Computed properties of BSiPN4 (R3)

The starting structure is a calculated one from the Alexandria database (agm002115629).

Method
Structure relaxed by r2SCAN in our DFT code. Also run on that structure: the hybrid HSE06 (our DFT code). Relaxed separately: PBEsol (our DFT code).

Computing times, on virtual CPUs of a shared AMD EPYC server
Method | k-points | One run
r2SCAN (our DFT code) | 6×6×6 | 25 s on 1 CPU
PBEsol (our DFT code) | 6×6×6 | 15 s on 1 CPU
r2SCAN+D4 (our DFT code) | 6×6×6 | 13 s on 1 CPU
HSE06 (our DFT code) | 4×4×4 | 29 s on 1 CPU
sX-LDA (VASP) | 4×4×4 | not given
HSE06+BSE (VASP) | 7×7×7 | not given
One run is the wall time to compute the 7-atom cell from scratch, at fixed geometry with those k-points, plus any analysis of its bands, orbitals and charges, which differs between methods. The time of a method with +BSE in its name includes its semilocal bands and screening, but not the run whose gap it borrows.

The formation energy's elemental references include orthorhombic P.

Structure
The crystal is trigonal (R3). Its primitive cell in JSON:
{"lattice_angstrom": [[2.2895, -4.5172, 1.3218], [-2.2895, -4.5172, 1.3218], [0.0, -4.5172, -2.6436]], "species": ["B", "N", "N", "N", "N", "Si", "P"], "fractional": [[0.6131, 0.6131, 0.6131], [0.1199, 0.1199, 0.1199], [0.9364, 0.3055, 0.6037], [0.3055, 0.6037, 0.9364], [0.6037, 0.9364, 0.3055], [0.9999, 0.9999, 0.9999], [0.2325, 0.2325, 0.2325]]}

Si has 4 N at 1.63 to 1.75 Å; B has 3 N at 1.45 Å; P has 4 N at 1.53 to 1.67 Å.

Stability
At 0 K, r2SCAN finds no imaginary vibration at the zone centre.

Properties
Property | Method and value
Band gap (eV) | r2SCAN gives 4.79, HSE06 gives 5.64, PBEsol gives 4.12
Formation energy (eV/atom) | r2SCAN gives −0.956, PBEsol gives −0.914
Volume per atom (Å³) | r2SCAN gives 11.72, PBEsol gives 11.82
Mean static permittivity | r2SCAN gives 6.4, PBEsol gives 6.8
Bulk modulus (GPa) | PBEsol gives 213
Harmonic-mean electron mass (m_e) | r2SCAN gives 1.557, PBEsol gives 1.558

In r2SCAN the gap is indirect; the valence edge is mainly N p. Excitons were added by the Bethe-Salpeter equation (HSE06+BSE, in VASP), on PBEsol bands moved rigidly to the gap of HSE06. In tests, such excitons' binding energies lay up to 35% above those of published calculations. The ions are held still. In a polar crystal their screening weakens the real binding, at times severalfold if it is well under 1 eV. The equation's k-mesh and limited bands can put its refractive index 5% off, or 10% near the absorption edge. HSE06's gap is often 1 to 3 eV too narrow in a wide-gap crystal, and about 1 eV in a thin film, which puts the excitons too low by as much, and an index up to 15% too high. In HSE06+BSE, the lowest direct exciton's binding energy is 0.85 eV, the lowest bright exciton's energy is 5.22 eV and the mean refractive index at 589 nm is 2.03. The binding energy counts from the smallest direct gap, and that exciton is bright.